Relaxed structures from a DFT study of interstitial Mo in As2Te3 (C2/m)

They can include metastable forms and reference structures, such as a clean host or a free molecule. Learned potentials proposed many of the starting structures, and made any amorphous part.

A periodic cell (As20MoTe30, charge +4), relaxed in r2SCAN+rVV10:
51
Lattice="-0.8559 0 9.9521 7.3066 -10.0542 0.0239 7.3066 10.0542 0.0239" pbc="T T T"
Te 5.337 -2.013 0.248
Te 5.692 6.101 0.327
Te 5.398 -5.938 0.398
Te 12.998 -0.065 0.352
Te 5.399 1.912 0.396
Mo 11.072 -2.01 0.835
As 2.796 -2.014 1.384
As 2.822 1.897 1.353
As 10.126 4.133 1.376
As 9.962 -4.254 1.595
As 9.956 0.228 1.587
Te 7.427 -8.095 2.713
Te 7.418 4.074 2.702
Te 7.488 8.045 2.836
Te 7.666 -3.905 2.953
Te 7.661 -0.12 2.95
Te 3.624 -4.015 3.27
Te 3.63 -0.01 3.268
Te 10.929 1.971 3.432
Te 3.627 4.055 3.417
Te 11.365 -2.004 3.505
As 1.165 0.022 4.232
As 8.462 -6.238 4.325
As 8.453 2.213 4.312
As 8.465 6.005 4.253
As 8.841 -2.01 4.478
As 5.217 -2.014 5.603
As 5.293 -6.089 5.706
As 5.289 2.066 5.698
As 12.716 0.021 5.911
As 5.407 6.018 5.886
Te 2.773 2.124 6.472
Te 10.081 3.91 6.492
Te 10.158 -4.106 6.557
Te 2.76 -2.016 6.55
Te 10.16 0.09 6.557
Te 6.301 -4.007 7.055
Te 6.298 -0.015 7.051
Te 6.345 -7.963 7.316
Te 6.345 3.942 7.302
Te 5.928 8.046 7.676
As 10.546 -2.007 8.179
As 3.575 -3.989 8.473
As 3.573 -0.036 8.473
As 11.06 2.06 8.828
As 3.756 3.969 8.802
Te 7.96 -2.015 9.439
Te 1.071 0.05 9.51
Te 8.379 5.981 9.534
Te 8.41 -5.94 9.641
Te 8.402 1.918 9.64

A periodic cell (As20MoTe30, charge +4, atomic moments summing to 1.6 μB), relaxed in r2SCAN+rVV10:
51
Lattice="-0.8559 0 9.9521 7.3066 -10.0542 0.0239 7.3066 10.0542 0.0239" pbc="T T T"
Te 5.342 -2.013 0.285
Te 5.411 1.922 0.341
Te 5.741 6.085 0.319
Te 5.441 -5.932 0.391
Te 12.912 0.086 0.529
Mo 11.097 -2.049 0.78
As 2.804 -2.056 1.421
As 2.873 1.861 1.371
As 10.158 4.122 1.354
As 10.161 0.327 1.482
As 9.924 -4.268 1.586
Te 7.428 4.066 2.625
Te 7.687 -0.022 2.801
Te 7.512 8.054 2.804
Te 7.57 -8.107 2.913
Te 7.7 -3.857 2.926
Te 3.597 -4.051 3.336
Te 3.746 -0.044 3.284
Te 3.83 4.093 3.315
Te 10.903 2.037 3.45
Te 11.355 -1.966 3.525
As 8.383 2.137 4.236
As 8.417 5.994 4.222
As 1.31 -0.052 4.304
As 8.819 -1.934 4.375
As 8.782 -6.35 4.504
As 5.256 -2.017 5.633
As 5.135 2.081 5.623
As 5.463 -6.034 5.748
As 12.657 0.049 5.801
As 5.224 6.011 5.751
Te 2.615 2.101 6.44
Te 2.787 -2.059 6.544
Te 10.263 3.95 6.519
Te 10.012 -4.031 6.637
Te 10.135 0.135 6.603
Te 6.212 0.056 7.047
Te 6.355 -3.967 7.18
Te 6.227 3.96 7.202
Te 6.381 -8.015 7.326
Te 5.959 8.045 7.449
As 10.577 -1.947 8.167
As 3.628 -4.033 8.493
As 3.55 -0.14 8.511
As 11.065 2.116 8.683
As 3.778 4.072 8.816
Te 7.946 -1.839 9.418
Te 8.403 5.991 9.52
Te 1.041 -0.009 9.589
Te 8.427 1.997 9.58
Te 8.386 -5.994 9.688

A periodic cell (As20MoTe30, charge +2), relaxed in r2SCAN+rVV10:
51
Lattice="-0.8559 0 9.9521 7.3066 -10.0542 0.0239 7.3066 10.0542 0.0239" pbc="T T T"
Te 5.386 -2.015 0.215
Te 5.337 -5.945 0.319
Te 5.349 1.924 0.327
Te 12.876 0.137 0.605
Te 5.571 5.901 0.578
Mo 11.029 -2.011 0.803
As 2.783 1.965 1.325
As 2.823 -2.004 1.442
As 10.088 4.078 1.353
As 9.911 -4.211 1.514
As 9.908 0.184 1.489
Te 7.645 8.044 2.876
Te 7.556 -7.992 2.974
Te 7.696 -3.91 3.016
Te 7.701 -0.111 3.014
Te 7.546 3.965 2.97
Te 11.102 1.845 3.242
Te 3.793 4.182 3.238
Te 3.751 -4.062 3.266
Te 3.76 0.036 3.276
Te 11.428 -2.003 3.581
As 1.354 0.027 4.35
As 8.653 6.003 4.372
As 8.725 -6.106 4.486
As 8.924 -2.007 4.527
As 8.724 2.08 4.474
As 5.138 -6.108 5.63
As 5.063 -2.005 5.593
As 5.162 2.071 5.634
As 5.184 6.024 5.62
As 12.506 0.016 5.657
Te 2.596 -2.014 6.54
Te 2.699 2.106 6.474
Te 9.985 3.929 6.502
Te 10.012 -3.975 6.795
Te 10.015 -0.043 6.771
Te 6.14 -4.036 7.034
Te 6.304 8.036 7.016
Te 6.158 -0.003 7.055
Te 6.226 -8.002 7.246
Te 6.227 3.981 7.239
As 10.998 -2.002 8.367
As 3.509 -3.982 8.527
As 3.526 -0.035 8.546
As 11.034 1.967 8.708
As 3.734 4.076 8.685
Te 8.058 -2.055 9.145
Te 8.311 -5.965 9.613
Te 0.987 0.023 9.598
Te 8.31 1.947 9.598
Te 8.286 6.019 9.621

A periodic cell (As20MoTe30, charge +2, atomic moments summing to 1.5 μB), relaxed in r2SCAN+rVV10:
51
Lattice="-0.8559 0 9.9521 7.3066 -10.0542 0.0239 7.3066 10.0542 0.0239" pbc="T T T"
Te 5.317 -2.035 0.241
Te 5.382 -5.98 0.349
Te 5.385 1.917 0.335
Te 12.845 0.065 0.52
Te 5.547 5.937 0.479
Mo 10.964 -2.034 0.776
As 2.806 -2.034 1.389
As 2.854 1.891 1.369
As 10.152 4.099 1.387
As 9.999 -4.339 1.51
As 10.013 0.28 1.511
Te 7.509 -8.093 2.846
Te 7.493 4.029 2.826
Te 7.533 8.024 2.811
Te 7.676 -3.968 2.872
Te 7.67 -0.1 2.851
Te 3.702 -4.041 3.288
Te 3.71 -0.027 3.29
Te 10.951 1.96 3.406
Te 3.668 4.04 3.368
Te 11.355 -2.029 3.528
As 1.266 -0.041 4.267
As 8.563 6.024 4.283
As 8.558 -6.181 4.39
As 8.806 -2.028 4.36
As 8.522 2.107 4.369
As 5.195 -2.031 5.671
As 12.655 -0.024 5.749
As 5.315 2.011 5.737
As 5.341 6.025 5.72
As 5.339 -6.073 5.753
Te 2.684 -2.037 6.532
Te 2.812 2.083 6.483
Te 10.139 3.907 6.506
Te 10.135 -3.996 6.698
Te 10.142 -0.054 6.7
Te 6.469 8.025 7.1
Te 6.265 -3.983 7.181
Te 6.256 -0.072 7.167
Te 6.329 -8.038 7.293
Te 6.315 3.973 7.273
As 10.97 -2.028 8.336
As 3.536 -4.043 8.5
As 3.534 -0.026 8.499
As 3.705 4.007 8.644
As 11.012 1.988 8.669
Te 8.357 -6.054 9.605
Te 7.752 -2.022 9.626
Te 1.01 0.005 9.587
Te 8.356 1.987 9.599
Te 8.316 5.988 9.601

A periodic cell (As20MoTe30), relaxed in r2SCAN+rVV10:
51
Lattice="-0.8559 0 9.9521 7.3066 -10.0542 0.0239 7.3066 10.0542 0.0239" pbc="T T T"
Te 5.421 -6.054 0.331
Te 12.749 0.046 0.344
Te 5.461 -2.02 0.414
Te 5.403 1.991 0.389
Te 5.226 6.035 0.452
As 9.999 -4.013 1.179
As 10.21 4.013 1.341
As 2.86 1.844 1.432
As 2.944 -2.087 1.455
As 10.287 0.094 1.527
Te 7.51 8.042 2.647
Te 7.471 4.032 2.696
Te 7.534 -8.02 2.76
Te 7.036 -3.779 2.767
Te 7.507 0.087 2.77
Te 11.381 -1.931 3.418
Te 3.647 0.015 3.383
Te 10.989 2.032 3.44
Te 3.606 -4.012 3.479
Mo 9.56 -3.892 3.623
Te 3.984 3.917 3.651
As 1.123 -0.01 4.179
As 8.473 2.089 4.238
As 8.396 6.047 4.2
As 8.772 -6.195 4.401
As 7.898 -1.998 4.402
As 12.39 -0.227 5.518
As 5.524 -6.073 5.802
As 5.332 -1.985 5.838
As 5.184 2.114 5.8
As 5.335 5.974 5.813
Te 10.086 -3.974 6.459
Te 10.297 4.036 6.542
Te 2.804 -1.983 6.662
Te 10.012 -0.027 6.658
Te 2.731 1.958 6.751
Te 6.219 8.103 7.213
Te 6.34 -8.124 7.253
Te 6.394 -3.988 7.278
Te 6.253 4.006 7.349
Te 6.308 -0.009 7.357
As 3.594 -0.063 8.54
As 10.98 1.986 8.474
As 3.71 -4.044 8.559
As 10.881 -1.898 8.569
As 3.567 3.895 8.673
Te 8.283 -6.081 9.608
Te 8.31 -1.929 9.614
Te 8.425 2.016 9.64
Te 8.455 6.026 9.606
Te 1.085 -0.038 9.657

A periodic cell (As20MoTe30, atomic moments summing to 1.6 μB), relaxed in r2SCAN+rVV10:
51
Lattice="-0.8559 0 9.9521 7.3066 -10.0542 0.0239 7.3066 10.0542 0.0239" pbc="T T T"
Te 5.416 -6.066 0.355
Te 5.495 -2.01 0.369
Te 12.773 0.063 0.379
Te 5.428 1.986 0.383
Te 5.268 6.05 0.439
As 10.029 -3.962 1.104
As 10.183 4.002 1.325
As 2.954 -2.078 1.461
As 2.906 1.881 1.481
As 10.334 0.025 1.645
Te 7.569 8.082 2.615
Te 7.516 0.059 2.718
Te 7.448 4.02 2.657
Te 7.566 -7.998 2.818
Te 6.95 -3.932 2.769
Te 11.385 -1.955 3.432
Te 3.706 0.004 3.387
Te 3.558 -4.028 3.485
Te 10.968 2.023 3.45
Mo 9.504 -3.901 3.61
Te 3.918 3.903 3.572
As 1.187 -0.03 4.2
As 8.431 2.065 4.211
As 8.355 6.038 4.185
As 7.861 -2.066 4.341
As 8.768 -6.238 4.495
As 12.495 -0.098 5.632
As 5.482 -6.062 5.786
As 5.337 -1.997 5.81
As 5.17 2.07 5.821
As 5.289 6.004 5.778
Te 10.039 -3.948 6.429
Te 10.266 4.029 6.544
Te 2.808 -1.996 6.656
Te 10.066 -0.013 6.658
Te 2.706 1.961 6.747
Te 6.336 -8.115 7.244
Te 6.227 8.072 7.206
Te 6.397 -4.009 7.257
Te 6.305 0.004 7.31
Te 6.221 4.024 7.319
As 3.563 -0.081 8.537
As 10.911 2.024 8.51
As 3.721 -4.003 8.572
As 10.908 -1.831 8.593
As 3.606 3.898 8.673
Te 8.33 -1.887 9.602
Te 8.417 2.014 9.627
Te 8.462 6.047 9.618
Te 8.331 -6.064 9.68
Te 1.076 -0.035 9.655

A periodic cell (As20MoTe30, charge -2), relaxed in r2SCAN+rVV10:
51
Lattice="-0.8559 0 9.9521 7.3066 -10.0542 0.0239 7.3066 10.0542 0.0239" pbc="T T T"
Te 5.292 -6.183 0.305
Te 5.596 -1.886 0.296
Te 5.494 1.99 0.332
Te 12.235 0.018 0.493
Te 5.112 6.148 0.479
As 2.962 1.974 1.337
Mo 8.094 -2.379 1.385
As 2.893 -1.906 1.429
As 9.801 -4.223 1.465
As 10.183 4.092 1.55
As 9.386 -0.122 1.57
Te 6.925 -4.508 2.641
Te 7.705 8.173 2.745
Te 7.624 -8.082 2.932
Te 7.556 4.049 3.006
Te 3.826 0.035 3.303
Te 3.695 -3.989 3.387
Te 7.429 -0.574 3.446
Te 11.231 2.104 3.429
Te 11.765 -1.777 3.515
Te 3.875 4.095 3.489
As 9.22 -2.468 3.807
As 8.577 -6.018 4.297
As 8.519 6.125 4.337
As 1.448 0.047 4.411
As 8.955 2.307 4.691
As 5.004 2.423 5.425
As 5.082 -6.184 5.606
As 5.297 6.28 5.598
As 5.262 -2.059 5.77
As 12.531 -0.005 5.751
Te 9.997 -0.009 6.496
Te 9.804 4.063 6.535
Te 10.141 -3.975 6.62
Te 2.774 -2.003 6.607
Te 2.635 2.128 6.556
Te 6.185 0.07 7.071
Te 6.237 4.078 7.132
Te 6.231 -4.172 7.175
Te 6.33 8.121 7.214
Te 6.115 -7.939 7.314
As 3.693 0.17 8.343
As 3.624 4.221 8.532
As 10.54 1.805 8.609
As 10.847 -2.017 8.684
As 3.717 -4.016 8.769
Te 8.108 -2.063 8.884
Te 8.338 -6.039 9.537
Te 1.088 0.084 9.639
Te 8.029 1.923 9.711
Te 8.407 6.06 9.69

A periodic cell (As20MoTe30, charge -2, atomic moments summing to 1.6 μB), relaxed in r2SCAN+rVV10:
51
Lattice="-0.8559 0 9.9521 7.3066 -10.0542 0.0239 7.3066 10.0542 0.0239" pbc="T T T"
Te 5.348 -6.158 0.343
Te 5.663 -1.963 0.339
Te 5.464 2.026 0.342
Te 12.374 0.023 0.434
Te 5.053 6.121 0.482
As 2.925 1.95 1.296
As 9.797 -4.301 1.405
As 2.909 -1.915 1.391
Mo 8.186 -2.35 1.453
As 10.196 4.105 1.513
As 9.533 -0.075 1.57
Te 7.715 8.121 2.687
Te 7.016 -4.485 2.843
Te 7.593 -8.107 2.943
Te 7.577 4.036 3.017
Te 7.466 -0.338 3.343
Te 3.797 0.038 3.303
Te 3.708 -3.989 3.394
Te 11.771 -1.829 3.524
Te 11.199 2.064 3.486
Te 3.802 4.106 3.467
As 9.151 -2.292 3.89
As 1.396 -0.021 4.349
As 8.572 -6.097 4.375
As 8.559 6.114 4.354
As 8.909 2.305 4.695
As 4.997 2.422 5.446
As 4.978 -6.187 5.553
As 5.21 6.3 5.565
As 12.454 -0.009 5.709
As 5.286 -2.032 5.759
Te 10.076 -3.967 6.606
Te 2.818 -2.006 6.632
Te 9.962 -0.023 6.567
Te 2.651 2.086 6.607
Te 9.782 4.071 6.564
Te 6.248 -4.152 7.113
Te 6.194 0.097 7.105
Te 6.198 4.074 7.149
Te 6.26 8.121 7.212
Te 6.06 -7.905 7.27
As 3.735 0.164 8.361
As 3.6 4.177 8.498
As 10.802 -1.98 8.641
As 10.622 1.835 8.632
As 3.842 -4.019 8.737
Te 8.073 -2.081 8.862
Te 8.278 -6.069 9.491
Te 1.076 0.044 9.611
Te 8.064 1.887 9.742
Te 8.472 6.044 9.671

A periodic cell (As20MoTe30, charge +6), relaxed in r2SCAN+rVV10:
51
Lattice="-0.8559 0 9.9521 7.3066 -10.0542 0.0239 7.3066 10.0542 0.0239" pbc="T T T"
Te 5.384 -5.924 0.381
Te 5.336 -2.007 0.351
Te 12.884 -0.001 0.426
Te 5.371 1.909 0.377
Te 5.563 6.018 0.391
Mo 11.054 -2.019 0.757
As 2.758 -2.017 1.421
As 2.825 1.843 1.391
As 10.139 4.182 1.408
As 10.007 -4.353 1.505
As 10.047 0.334 1.508
Te 7.376 -8.083 2.721
Te 7.386 4.052 2.704
Te 7.438 8.034 2.685
Te 7.669 -3.972 2.881
Te 7.678 -0.043 2.859
Te 3.551 -4.035 3.377
Te 3.547 0.001 3.37
Te 3.64 4.062 3.434
Te 11.352 -2.013 3.457
Te 10.947 1.984 3.474
As 1.044 -0.016 4.202
As 8.354 6.036 4.222
As 8.441 -6.187 4.318
As 8.432 2.154 4.305
As 8.839 -2.005 4.356
As 5.424 -6.023 5.729
As 5.384 -2.012 5.682
As 5.38 2.006 5.706
As 12.729 0.037 5.891
As 5.412 5.992 5.861
Te 10.164 -4.079 6.547
Te 2.906 -2.013 6.513
Te 2.856 2.08 6.509
Te 10.2 3.952 6.54
Te 10.172 0.07 6.55
Te 6.358 -3.998 7.218
Te 6.334 -0.006 7.203
Te 6.344 -7.967 7.325
Te 6.319 3.934 7.311
Te 5.978 8.039 7.654
As 10.664 -2.007 8.153
As 3.631 -3.934 8.528
As 3.619 -0.092 8.524
As 10.959 2.206 8.623
As 3.631 3.832 8.604
Te 8.341 -6.058 9.603
Te 7.905 -1.981 9.556
Te 1.067 -0.017 9.561
Te 8.364 2.03 9.602
Te 8.382 6.035 9.577

A periodic cell (As20MoTe30, charge -3, atomic moments summing to 0.8 μB), relaxed in r2SCAN+rVV10:
51
Lattice="-0.8559 0 9.9521 7.3066 -10.0542 0.0239 7.3066 10.0542 0.0239" pbc="T T T"
Te 5.328 -6.17 0.327
Te 5.607 -1.938 0.308
Te 5.503 1.991 0.346
Te 12.315 0.03 0.476
Te 5.096 6.129 0.491
As 2.95 1.964 1.301
Mo 8.116 -2.377 1.421
As 2.889 -1.891 1.395
As 9.712 -4.269 1.452
As 9.374 -0.122 1.562
As 10.188 4.062 1.551
Te 6.942 -4.518 2.74
Te 7.71 8.175 2.744
Te 7.641 -8.075 2.986
Te 7.572 4.061 2.986
Te 3.843 0.031 3.28
Te 3.709 -3.984 3.383
Te 11.163 2.067 3.409
Te 11.731 -1.793 3.531
Te 7.441 -0.471 3.45
Te 3.869 4.113 3.481
As 9.161 -2.421 3.845
As 8.533 6.128 4.33
As 8.613 -6.051 4.387
As 1.482 0.031 4.415
As 8.93 2.285 4.711
As 5.026 2.439 5.41
As 5.26 6.315 5.54
As 5.018 -6.185 5.591
As 12.487 0.004 5.739
As 5.269 -2.044 5.753
Te 9.961 -0.007 6.516
Te 10.129 -3.954 6.636
Te 2.805 -2.003 6.622
Te 2.654 2.109 6.551
Te 9.795 4.064 6.561
Te 6.25 -4.18 7.111
Te 6.179 0.075 7.088
Te 6.259 4.091 7.097
Te 6.325 8.145 7.179
Te 6.102 -7.92 7.284
As 3.736 0.149 8.364
As 3.658 4.227 8.516
As 10.573 1.826 8.633
As 10.828 -2.017 8.717
As 3.739 -4.017 8.76
Te 8.09 -2.124 8.859
Te 8.337 -6.053 9.483
Te 1.054 0.085 9.633
Te 8.037 1.912 9.717
Te 8.424 6.062 9.674

A periodic cell (As20MoTe30, charge -1, atomic moments summing to 0.9 μB), relaxed in r2SCAN+rVV10:
51
Lattice="-0.8559 0 9.9521 7.3066 -10.0542 0.0239 7.3066 10.0542 0.0239" pbc="T T T"
Te 5.408 -6.061 0.342
Te 5.539 -1.994 0.363
Te 12.791 0.052 0.355
Te 5.417 2.007 0.374
Te 5.198 6.035 0.486
As 9.964 -4.02 1.185
As 10.17 4.008 1.283
As 2.874 1.844 1.412
As 2.987 -2.088 1.47
As 10.352 0.027 1.645
Te 7.594 8.108 2.596
Te 7.452 4.021 2.654
Te 7.564 -8.017 2.771
Te 6.936 -3.857 2.82
Te 7.549 0.07 2.761
Te 11.44 -1.972 3.397
Te 3.73 0.029 3.369
Te 11.007 2.052 3.446
Te 3.56 -4.02 3.527
Mo 9.5 -3.868 3.648
Te 3.955 3.929 3.616
As 1.217 -0.002 4.176
As 8.471 2.094 4.216
As 8.344 6.051 4.164
As 8.757 -6.201 4.42
As 7.878 -2.041 4.394
As 12.272 -0.222 5.439
As 5.572 -6.09 5.85
As 5.347 -2.006 5.833
As 5.163 2.137 5.806
As 5.29 5.985 5.799
Te 10.031 -3.948 6.463
Te 10.325 4.028 6.543
Te 2.805 -1.975 6.673
Te 9.953 -0.025 6.677
Te 2.706 1.967 6.755
Te 6.2 8.141 7.128
Te 6.367 -8.156 7.278
Te 6.416 -3.991 7.323
Te 6.304 0.01 7.315
Te 6.225 4.037 7.362
As 3.622 -0.085 8.548
As 10.98 1.989 8.473
As 3.744 -4.023 8.572
As 10.9 -1.868 8.6
As 3.527 3.884 8.669
Te 8.235 -6.129 9.597
Te 8.426 2.002 9.632
Te 8.457 6.065 9.607
Te 8.331 -1.916 9.662
Te 1.095 -0.048 9.659

A periodic cell (As20MoTe30, charge -1, atomic moments summing to 2.2 μB), relaxed in r2SCAN+rVV10:
51
Lattice="-0.8559 0 9.9521 7.3066 -10.0542 0.0239 7.3066 10.0542 0.0239" pbc="T T T"
Te 5.407 -6.062 0.367
Te 5.483 -2.007 0.403
Te 12.774 0.056 0.371
Te 5.423 2.004 0.379
Te 5.307 6.042 0.432
As 10.011 -3.984 1.062
As 10.146 3.993 1.31
As 2.932 -2.053 1.468
As 2.892 1.91 1.484
As 10.35 -0.028 1.691
Te 7.431 4.012 2.64
Te 7.527 8.103 2.62
Te 7.506 0.036 2.717
Te 7.548 -7.98 2.808
Te 6.903 -3.946 2.782
Te 11.327 -1.952 3.427
Te 3.681 0.006 3.383
Te 3.52 -4.021 3.478
Te 10.95 2.04 3.456
Te 3.882 3.903 3.54
Mo 9.468 -3.917 3.567
As 1.165 -0.015 4.184
As 8.411 2.053 4.19
As 8.319 6.042 4.16
As 7.837 -2.096 4.342
As 8.74 -6.229 4.498
As 12.505 -0.052 5.641
As 5.545 -6.048 5.835
As 5.237 2.037 5.841
As 5.329 5.996 5.796
As 5.355 -2.014 5.864
Te 10.067 -3.95 6.398
Te 10.314 4.048 6.531
Te 2.82 -1.991 6.66
Te 10.079 -0.014 6.659
Te 2.766 1.947 6.727
Te 6.376 -8.15 7.249
Te 6.27 8.094 7.169
Te 6.434 -3.999 7.335
Te 6.315 0.007 7.333
Te 6.301 4.028 7.297
As 3.542 -0.07 8.549
As 10.889 2.022 8.506
As 3.713 -4.007 8.609
As 10.946 -1.849 8.609
As 3.643 3.912 8.668
Te 8.324 -6.114 9.632
Te 8.347 -1.86 9.616
Te 1.052 -0.01 9.647
Te 8.395 2.013 9.603
Te 8.439 6.062 9.618

A periodic cell (As20MoTe30, charge +1, atomic moments summing to 0.9 μB), relaxed in r2SCAN+rVV10:
51
Lattice="-0.8559 0 9.9521 7.3066 -10.0542 0.0239 7.3066 10.0542 0.0239" pbc="T T T"
Te 5.414 -6.057 0.353
Te 5.418 -2.017 0.401
Te 12.747 0.064 0.376
Te 5.412 1.972 0.381
Te 5.362 6.033 0.385
As 10.128 -3.958 1.084
As 2.894 -2.069 1.436
As 10.194 4.017 1.398
As 10.264 0.04 1.53
As 2.872 1.9 1.472
Te 7.043 -3.88 2.681
Te 7.492 0.049 2.725
Te 7.465 4.016 2.693
Te 7.471 8.033 2.664
Te 7.549 -7.971 2.798
Te 3.638 -0.002 3.388
Te 10.961 1.993 3.438
Te 3.585 -4.022 3.451
Te 11.287 -1.911 3.473
Mo 9.561 -3.909 3.57
Te 3.911 3.881 3.561
As 1.114 -0.026 4.184
As 8.444 2.04 4.22
As 8.386 6.035 4.214
As 7.84 -2.078 4.342
As 8.769 -6.224 4.493
As 5.414 -6.052 5.777
As 5.271 -1.995 5.809
As 12.644 -0.025 5.755
As 5.229 2.032 5.82
As 5.367 6.008 5.801
Te 10.108 -3.964 6.4
Te 10.154 -0.021 6.632
Te 10.213 4.03 6.561
Te 2.76 -2.006 6.658
Te 2.765 1.948 6.733
Te 6.349 -4.003 7.238
Te 6.341 -8.051 7.295
Te 6.288 -0.035 7.333
Te 6.271 4 7.322
Te 6.282 8.054 7.292
As 3.535 -0.063 8.543
As 10.888 2.049 8.531
As 3.672 -4.018 8.581
As 10.953 -1.838 8.575
As 3.634 3.881 8.642
Te 8.361 -6.036 9.648
Te 8.361 -1.917 9.565
Te 1.042 -0.014 9.644
Te 8.395 2.02 9.638
Te 8.431 6.013 9.645

A periodic cell (As20MoTe30, charge +1, atomic moments summing to 2 μB), relaxed in r2SCAN+rVV10:
51
Lattice="-0.8559 0 9.9521 7.3066 -10.0542 0.0239 7.3066 10.0542 0.0239" pbc="T T T"
Te 5.392 -2 0.3
Te 5.428 -5.993 0.352
Te 5.419 1.973 0.355
Te 12.776 -0.008 0.508
Te 5.467 6.033 0.483
Mo 10.756 -2.009 0.81
As 2.848 -2.009 1.354
As 2.901 1.917 1.381
As 10.215 4.115 1.405
As 9.847 -4.285 1.54
As 9.86 0.266 1.548
Te 7.466 8.04 2.731
Te 7.486 -8.054 2.8
Te 7.497 4.027 2.818
Te 7.505 -4.026 2.926
Te 7.522 0.013 2.935
Te 3.645 -4.029 3.329
Te 3.64 0.01 3.332
Te 11.016 2.005 3.422
Te 3.677 4.039 3.39
Te 11.134 -2.014 3.554
As 1.17 -0.038 4.209
As 8.487 6.072 4.238
As 8.6 -2.011 4.329
As 8.567 -6.207 4.4
As 8.6 2.188 4.417
As 5.216 -6.128 5.694
As 5.392 -2.006 5.748
As 12.663 -0.026 5.739
As 5.22 2.094 5.691
As 5.352 6.047 5.714
Te 2.881 -2.011 6.487
Te 2.755 2.079 6.553
Te 10.059 3.957 6.592
Te 10.204 -3.919 6.739
Te 10.207 -0.102 6.74
Te 6.626 8.033 6.977
Te 6.323 -4.083 7.188
Te 6.318 0.072 7.191
Te 6.286 -8.036 7.259
Te 6.285 4.006 7.261
As 3.638 -4.028 8.533
As 3.622 0.008 8.525
As 11.194 -2.017 8.579
As 10.92 1.911 8.603
As 3.614 4.111 8.583
Te 7.826 -2.018 9.264
Te 8.299 -6.003 9.591
Te 1.071 0.02 9.557
Te 8.305 1.978 9.592
Te 8.387 6.008 9.585

A periodic cell (As20MoTe30, charge +3, atomic moments summing to 0.9 μB), relaxed in r2SCAN+rVV10:
51
Lattice="-0.8559 0 9.9521 7.3066 -10.0542 0.0239 7.3066 10.0542 0.0239" pbc="T T T"
Te 5.372 -2.016 0.259
Te 5.408 -5.962 0.403
Te 12.99 -0.031 0.414
Te 5.412 1.934 0.402
Te 5.683 6.066 0.38
Mo 11.046 -2.011 0.794
As 2.854 -2.012 1.413
As 2.838 1.911 1.351
As 10.14 4.12 1.373
As 9.995 0.252 1.548
As 9.997 -4.277 1.55
Te 7.423 -8.094 2.712
Te 7.414 4.078 2.701
Te 7.504 8.045 2.796
Te 7.667 -3.912 2.892
Te 7.658 -0.115 2.887
Te 3.637 -4.031 3.325
Te 3.643 0 3.323
Te 10.912 1.976 3.444
Te 3.615 4.054 3.427
Te 11.367 -2.008 3.528
As 1.153 0.014 4.215
As 8.454 6.018 4.236
As 8.437 -6.197 4.292
As 8.427 2.174 4.278
As 8.854 -2.01 4.407
As 5.196 -2.01 5.619
As 5.319 -6.092 5.729
As 5.31 2.068 5.718
As 5.343 6.024 5.846
As 12.658 0.012 5.874
Te 2.815 2.115 6.506
Te 10.129 3.917 6.527
Te 10.105 -4.106 6.593
Te 2.749 -2.014 6.595
Te 10.11 0.088 6.586
Te 6.29 -3.999 7.085
Te 6.288 -0.017 7.077
Te 6.346 -7.999 7.326
Te 6.35 3.975 7.309
Te 5.925 8.043 7.595
As 10.536 -2.007 8.199
As 3.592 -4.007 8.477
As 3.588 -0.02 8.478
As 11.085 2.05 8.79
As 3.783 3.979 8.761
Te 7.874 -2.008 9.445
Te 1.08 0.027 9.548
Te 8.415 -5.975 9.627
Te 8.41 1.948 9.624
Te 8.392 6.004 9.565

A periodic cell (As20MoTe30, charge +3, atomic moments summing to 2.2 μB), relaxed in r2SCAN+rVV10:
51
Lattice="-0.8559 0 9.9521 7.3066 -10.0542 0.0239 7.3066 10.0542 0.0239" pbc="T T T"
Te 5.339 -2.013 0.246
Te 5.37 -5.935 0.388
Te 5.377 1.911 0.38
Te 12.902 0.063 0.532
Te 5.6 5.974 0.495
Mo 11.071 -2.014 0.822
As 2.827 -2.013 1.43
As 2.818 1.897 1.364
As 10.116 4.134 1.39
As 10.023 -4.302 1.526
As 10.026 0.277 1.524
Te 7.412 4.066 2.747
Te 7.423 -8.085 2.752
Te 7.478 8.042 2.752
Te 7.634 -3.94 2.879
Te 7.629 -0.084 2.867
Te 3.611 -4.032 3.333
Te 3.617 0.004 3.335
Te 10.915 1.962 3.423
Te 3.621 4.071 3.401
Te 11.308 -2.007 3.559
As 1.131 -0.012 4.222
As 8.433 6.042 4.247
As 8.457 -6.171 4.324
As 8.442 2.142 4.31
As 8.779 -2.008 4.392
As 5.208 -2.012 5.641
As 5.365 -6.076 5.739
As 5.353 2.05 5.729
As 12.71 0.007 5.849
As 5.393 6.033 5.815
Te 2.849 2.121 6.474
Te 10.164 3.907 6.498
Te 10.145 -4.068 6.63
Te 2.732 -2.015 6.564
Te 10.15 0.058 6.624
Te 6.27 -3.988 7.141
Te 6.267 -0.033 7.133
Te 6.365 -7.999 7.339
Te 6.359 3.977 7.323
Te 6.192 8.042 7.43
As 10.682 -2.005 8.214
As 3.547 -3.989 8.484
As 3.553 -0.04 8.482
As 11.044 2.047 8.745
As 3.737 3.981 8.717
Te 7.994 -2.009 9.292
Te 8.381 -6.006 9.606
Te 1.041 0.018 9.557
Te 8.385 1.981 9.601
Te 8.342 6.011 9.58
